Relaxed structures: GaSe

In GaSe, one Ga atom in 14 (site 2 of 2) was replaced by Sc, Hf or Ta. All runs used one cell of 28 atoms, in which the atoms and the lattice relaxed.

GaSe (R3m), relaxed in vdW-DF3-opt1 (Quantum ESPRESSO):
{"group": "R3m", "cell": {"a": 3.756, "c": 23.686}, "sites": [["Ga", "3a", 0, 0, 0.0047], ["Ga", "3a", 0, 0, 0.9021], ["Se", "3a", 0, 0, 0.5196], ["Se", "3a", 0, 0, 0.7205]]}

Sc substituting for Ga (site 2 of 2) in GaSe (R3m), 1 in 14, relaxed in r2SCAN+D3(BJ) (our DFT code):
{"group": "R3", "cell": {"a": 10.029, "c": 23.958}, "sites": [["Ga", "3a", 0, 0, 0.1381], ["Ga", "9b", 0.0426, 0.8082, 0.7147], ["Ga", "9b", 0.0505, 0.8092, 0.8163], ["Ga", "9b", 0.1388, 0.4266, 0.1491], ["Ga", "9b", 0.1417, 0.4328, 0.0477], ["Sc", "3a", 0, 0, 0.0219], ["Se", "3a", 0, 0, 0.6671], ["Se", "3a", 0, 0, 0.8631], ["Se", "9b", 0.0417, 0.8067, 0.3331], ["Se", "9b", 0.0452, 0.8085, 0.529], ["Se", "9b", 0.1205, 0.3987, 0.6608], ["Se", "9b", 0.1463, 0.4333, 0.8618]]}

Sc substituting for Ga (site 2 of 2) in GaSe (R3m), 1 in 14, relaxed in rVV10 (our DFT code) (doubtful: this method may have relaxed the cell to another structure than the given one):
{"group": "R3", "cell": {"a": 10.321, "c": 23.434}, "sites": [["Ga", "3a", 0, 0, 0.1253], ["Ga", "9b", 0.0383, 0.8074, 0.7149], ["Ga", "9b", 0.0511, 0.8064, 0.8207], ["Ga", "9b", 0.1381, 0.4272, 0.1525], ["Ga", "9b", 0.1444, 0.436, 0.0472], ["Sc", "3a", 0, 0, 0.9992], ["Se", "3a", 0, 0, 0.6647], ["Se", "3a", 0, 0, 0.8703], ["Se", "9b", 0.0412, 0.806, 0.3302], ["Se", "9b", 0.0438, 0.8086, 0.5344], ["Se", "9b", 0.1174, 0.3939, 0.6605], ["Se", "9b", 0.1513, 0.4408, 0.8623]]}

Sc substituting for Ga (site 2 of 2) in GaSe (R3m), 1 in 14, relaxed in vdW-DF3-opt1 (Quantum ESPRESSO) (doubtful: this method may have relaxed the cell to another structure than the given one):
{"group": "R3", "cell": {"a": 10.08, "c": 23.059}, "sites": [["Ga", "3a", 0, 0, 0.2686], ["Ga", "9b", 0.038, 0.8073, 0.858], ["Ga", "9b", 0.0507, 0.8067, 0.9633], ["Ga", "9b", 0.1383, 0.4275, 0.2951], ["Ga", "9b", 0.1439, 0.4362, 0.1903], ["Sc", "3a", 0, 0, 0.1429], ["Se", "3a", 0, 0, 0.0133], ["Se", "3a", 0, 0, 0.8074], ["Se", "9b", 0.0404, 0.8055, 0.4731], ["Se", "9b", 0.0439, 0.8087, 0.6773], ["Se", "9b", 0.1158, 0.3917, 0.8031], ["Se", "9b", 0.1519, 0.4415, 0.005]]}

Hf substituting for Ga (site 2 of 2) in GaSe (R3m), 1 in 14, spin-polarized, relaxed in r2SCAN+D3(BJ) (our DFT code):
{"group": "R3", "cell": {"a": 10.021, "c": 23.842}, "sites": [["Ga", "3a", 0, 0, 0.1355], ["Ga", "9b", 0.0414, 0.8081, 0.715], ["Ga", "9b", 0.0502, 0.8094, 0.817], ["Ga", "9b", 0.1394, 0.4268, 0.1497], ["Ga", "9b", 0.1431, 0.4346, 0.048], ["Hf", "3a", 0, 0, 0.0212], ["Se", "3a", 0, 0, 0.6661], ["Se", "3a", 0, 0, 0.865], ["Se", "9b", 0.0416, 0.8065, 0.3325], ["Se", "9b", 0.0456, 0.8088, 0.53], ["Se", "9b", 0.1208, 0.3996, 0.6599], ["Se", "9b", 0.1478, 0.4353, 0.8613]]}

Hf substituting for Ga (site 2 of 2) in GaSe (R3m), 1 in 14, spin-polarized, relaxed in rVV10 (our DFT code) (doubtful):
{"group": "R3", "cell": {"a": 10.327, "c": 23.386}, "sites": [["Ga", "3a", 0, 0, 0.4459], ["Ga", "9b", 0.0421, 0.2282, 0.1909], ["Ga", "9b", 0.0448, 0.2385, 0.0853], ["Ga", "9b", 0.1408, 0.7159, 0.4166], ["Ga", "9b", 0.1413, 0.7037, 0.5233], ["Hf", "3a", 0, 0, 0.5707], ["Se", "3a", 0, 0, 0.6967], ["Se", "3a", 0, 0, 0.9086], ["Se", "9b", 0.0434, 0.2241, 0.3769], ["Se", "9b", 0.0547, 0.2701, 0.5794], ["Se", "9b", 0.1404, 0.7091, 0.9086], ["Se", "9b", 0.1429, 0.7113, 0.7026]]}

Ta substituting for Ga (site 2 of 2) in GaSe (R3m), 1 in 14, spin-polarized, relaxed in r2SCAN+D3(BJ) (our DFT code):
{"group": "R3", "cell": {"a": 9.991, "c": 24.029}, "sites": [["Ga", "3a", 0, 0, 0.4338], ["Ga", "9b", 0.0432, 0.2338, 0.1903], ["Ga", "9b", 0.0463, 0.2399, 0.0893], ["Ga", "9b", 0.1423, 0.7101, 0.5235], ["Ga", "9b", 0.1433, 0.7168, 0.4223], ["Se", "3a", 0, 0, 0.7084], ["Se", "3a", 0, 0, 0.9055], ["Se", "9b", 0.0464, 0.2329, 0.377], ["Se", "9b", 0.0524, 0.2581, 0.5769], ["Se", "9b", 0.1407, 0.7102, 0.9054], ["Se", "9b", 0.1421, 0.7128, 0.7092], ["Ta", "3a", 0, 0, 0.5434]]}

Ta substituting for Ga (site 2 of 2) in GaSe (R3m), 1 in 14, spin-polarized, relaxed in rVV10 (our DFT code):
{"group": "R3", "cell": {"a": 10.245, "c": 23.782}, "sites": [["Ga", "3a", 0, 0, 0.4383], ["Ga", "9b", 0.0443, 0.2328, 0.191], ["Ga", "9b", 0.0466, 0.2398, 0.087], ["Ga", "9b", 0.1417, 0.7081, 0.524], ["Ga", "9b", 0.1431, 0.7166, 0.4197], ["Se", "3a", 0, 0, 0.7037], ["Se", "3a", 0, 0, 0.9083], ["Se", "9b", 0.0455, 0.229, 0.3757], ["Se", "9b", 0.0522, 0.2575, 0.5796], ["Se", "9b", 0.1416, 0.7115, 0.9082], ["Se", "9b", 0.1425, 0.7131, 0.7054], ["Ta", "3a", 0, 0, 0.5506]]}
